Relaxed structures: SrPd2In

The crystal structure of SrPd2In was changed from P63/mmc to R-3m, Pmma or Pmmn. The composition was held, and the atoms and the lattice relaxed within each structure's symmetry.

SrPd2In (P63/mmc), relaxed in PBEsol (VASP):
{"group": "P6_3/mmc", "cell": {"a": 4.587, "c": 10.12}, "sites": [["In", "2a", 0, 0, 0], ["Pd", "4f", "1/3", "2/3", 0.5532], ["Sr", "2c", "1/3", "2/3", 0.25]]}

SrPd2In (R-3m), relaxed in r2SCAN (VASP):
{"group": "R-3m", "cell": {"a": 4.636, "c": 15.537}, "sites": [["In", "3b", 0, 0, 0.5], ["Pd", "6c", 0, 0, 0.1981], ["Sr", "3a", 0, 0, 0]]}

SrPd2In (R-3m), relaxed in PBEsol (VASP):
{"group": "R-3m", "cell": {"a": 4.598, "c": 15.308}, "sites": [["In", "3b", 0, 0, 0.5], ["Pd", "6c", 0, 0, 0.1987], ["Sr", "3a", 0, 0, 0]]}

SrPd2In (Pmma), relaxed in PBEsol (VASP):
{"group": "Pmma", "cell": {"a": 5.578, "b": 4.416, "c": 7.167}, "sites": [["In", "2f", 0.25, 0.5, 0.342], ["Pd", "2b", 0, 0.5, 0], ["Pd", "2e", 0.25, 0, 0.1303], ["Sr", "2e", 0.25, 0, 0.7153]]}
